Relaxed structures: AgAl3

In AgAl3, every Al atom was replaced by Ti, Ru or Sn. Each began in the structure of AgAl3, and the atoms and the lattice relaxed within its symmetry.

AgAl3 (I4/mmm), relaxed in AM05 (VASP):
{"group": "I4/mmm", "cell": {"a": 4.033, "c": 8.058}, "sites": [["Ag", "2b", 0, 0, 0.5], ["Al", "2a", 0, 0, 0], ["Al", "4d", 0, 0.5, 0.25]]}

AgTi3 (I4/mmm), relaxed in PBEsol (our DFT code):
{"group": "I4/mmm", "cell": {"a": 3.93, "c": 8.516}, "sites": [["Ag", "2b", 0, 0, 0.5], ["Ti", "2a", 0, 0, 0], ["Ti", "4d", 0, 0.5, 0.25]]}

AgTi3 (I4/mmm), relaxed in AM05 (VASP):
{"group": "I4/mmm", "cell": {"a": 3.928, "c": 8.499}, "sites": [["Ag", "2b", 0, 0, 0.5], ["Ti", "2a", 0, 0, 0], ["Ti", "4d", 0, 0.5, 0.25]]}

AgTi3 (I4/mmm), relaxed in r2SCAN (our DFT code):
{"group": "I4/mmm", "cell": {"a": 3.963, "c": 8.631}, "sites": [["Ag", "2b", 0, 0, 0.5], ["Ti", "2a", 0, 0, 0], ["Ti", "4d", 0, 0.5, 0.25]]}

AgTi3 (I4/mmm), relaxed in PBE (CP2K):
{"group": "I4/mmm", "cell": {"a": 3.992, "c": 8.623}, "sites": [["Ag", "2b", 0, 0, 0.5], ["Ti", "2a", 0, 0, 0], ["Ti", "4d", 0, 0.5, 0.25]]}

AgRu3 (I4/mmm), relaxed in AM05 (VASP):
{"group": "I4/mmm", "cell": {"a": 3.766, "c": 7.861}, "sites": [["Ag", "2b", 0, 0, 0.5], ["Ru", "2a", 0, 0, 0], ["Ru", "4d", 0, 0.5, 0.25]]}

AgRu3 (I4/mmm), relaxed in r2SCAN (our DFT code):
{"group": "I4/mmm", "cell": {"a": 3.795, "c": 7.932}, "sites": [["Ag", "2b", 0, 0, 0.5], ["Ru", "2a", 0, 0, 0], ["Ru", "4d", 0, 0.5, 0.25]]}

AgRu3 (I4/mmm), relaxed in PBE (CP2K):
{"group": "I4/mmm", "cell": {"a": 3.836, "c": 8.004}, "sites": [["Ag", "2b", 0, 0, 0.5], ["Ru", "2a", 0, 0, 0], ["Ru", "4d", 0, 0.5, 0.25]]}

AgSn3 (I4/mmm), unstable to distortion according to a learned potential, relaxed in AM05 (VASP):
{"group": "I4/mmm", "cell": {"a": 4.718, "c": 8.578}, "sites": [["Ag", "2b", 0, 0, 0.5], ["Sn", "2a", 0, 0, 0], ["Sn", "4d", 0, 0.5, 0.25]]}

AgSn3 (I4/mmm), unstable to distortion according to a learned potential, relaxed in r2SCAN (our DFT code):
{"group": "I4/mmm", "cell": {"a": 4.768, "c": 8.706}, "sites": [["Ag", "2b", 0, 0, 0.5], ["Sn", "2a", 0, 0, 0], ["Sn", "4d", 0, 0.5, 0.25]]}

AgSn3 (I4/mmm), unstable to distortion according to a learned potential, relaxed in PBE (CP2K):
{"group": "I4/mmm", "cell": {"a": 4.823, "c": 8.949}, "sites": [["Ag", "2b", 0, 0, 0.5], ["Sn", "2a", 0, 0, 0], ["Sn", "4d", 0, 0.5, 0.25]]}

AgTi3 (I4/mmm), held on the lattice of AgAl3, relaxed in PBEsol (our DFT code):
{"group": "I4/mmm", "cell": {"a": 4.038, "c": 8.066}, "sites": [["Ag", "2b", 0, 0, 0.5], ["Ti", "2a", 0, 0, 0], ["Ti", "4d", 0, 0.5, 0.25]]}

AgTi3 (I4/mmm), held on the lattice of AgAl3, relaxed in AM05 (VASP):
{"group": "I4/mmm", "cell": {"a": 4.033, "c": 8.058}, "sites": [["Ag", "2b", 0, 0, 0.5], ["Ti", "2a", 0, 0, 0], ["Ti", "4d", 0, 0.5, 0.25]]}

AgTi3 (I4/mmm), held on the lattice of AgAl3, relaxed in r2SCAN (our DFT code):
{"group": "I4/mmm", "cell": {"a": 4.041, "c": 8.083}, "sites": [["Ag", "2b", 0, 0, 0.5], ["Ti", "2a", 0, 0, 0], ["Ti", "4d", 0, 0.5, 0.25]]}

AgTi3 (I4/mmm), held on the lattice of AgAl3, relaxed in PBE (CP2K):
{"group": "I4/mmm", "cell": {"a": 4.078, "c": 8.159}, "sites": [["Ag", "2b", 0, 0, 0.5], ["Ti", "2a", 0, 0, 0], ["Ti", "4d", 0, 0.5, 0.25]]}
